Computed properties of LiMnS2 (R-3m)

The starting structure is that of LiVO2 (Pc), with V replaced by Mn and O replaced by S.

GPAW relaxed the cell in PBE, with GPAW's PBE PAW data sets, plane waves to 450 eV, Gaussian smearing of 0.1 eV. A copy was also relaxed with the machine-learned potential MACE-MPA-0.

Computing times, on virtual CPUs of a shared server
Method | k-points | One run
PBE (GPAW) | 13×13×7 | 6.4 min on 8 CPUs
MACE-MPA-0 | n/a | under 1 s on 1 CPU
One run is the wall time to compute the 4-atom cell from scratch, at fixed geometry with those k-points, plus any analysis of its bands, orbitals and charges, which differs between methods.

The density of states is a broadened average over interpolated bands, and can be 20% or more from the value at the Fermi level itself. The formation energy's elemental references include antiferromagnetic fcc Mn and the S8 molecule. The Fermi velocity is from interpolated bands, which at times puts it 10 to 20% too low. Bulk LiMnS2 was computed with parallel spins. At its relaxed geometry under PBE, one antiparallel start ends about 40 meV per magnetic atom lower, so the moment, gap and stability given are not the ground state's.

Property | PBE | MACE-MPA-0
Formation energy (eV/atom) | −0.854 | −0.868
Spin moment per atom (μB) | 1.00 | n/a
Volume per atom (Å³) | 16.26 | 15.96
Bulk modulus (GPa) | n/a | 40
Density of states at E_F (states/eV per atom) | 0.44 | n/a
Mean Fermi velocity (10⁵ m/s) | 3.4 | n/a

It has no band gap in PBE, and the states at the Fermi level are mainly Mn d and S p.

At 0 K, MACE-MPA-0 finds no imaginary vibration in a supercell of 32 atoms.

The crystal is trigonal (R-3m). Its primitive cell in POSCAR format:
LiMnS2
1.0
0.9725 1.7643 -2.897
0.9725 -1.7643 -2.897
-6.3663 0 0.0118
Li S Mn
1 2 1
Direct
0.75 0.25 0.25
0.9925 0.4925 0.9775
0.5075 0.0075 0.5225
0.25 0.75 0.75